Relaxed structures: Cr2VNb2N5

In Cr2VNb2N5, every V atom was replaced by Mo or Ta. Each began in the structure of Cr2VNb2N5, and the atoms and the lattice relaxed within its symmetry.

Cr2VNb2N5 (P1), spin-polarized, relaxed in PBEsol (doubtful):
20
Lattice="-4.9267 1.4968 -0.0267 -0.0012 5.9836 0.0022 -1.3781 -1.4982 -6.3499" pbc="T T T"
N -1.41 2.996 -6.346
Cr -2.745 1.521 -5.66
Cr -2.727 4.49 -5.66
N -4.054 2.96 -5.182
N -3.98 0.011 -5.139
V -5.389 1.376 -4.737
Nb -5.42 4.533 -4.494
N -1.741 1.376 -3.92
N -1.856 4.623 -3.871
Nb -3.142 2.945 -3.228
V -2.949 0.11 -3.047
N -4.46 1.44 -2.596
N -4.429 4.532 -2.529
Nb -0.94 1.456 -1.897
Nb -0.942 4.526 -1.88
N -2.334 2.977 -1.159
N -2.399 5.99 -1.131
Cr -3.584 1.51 -0.6
Cr -3.583 4.47 -0.629
N -0.049 1.49 -0.012
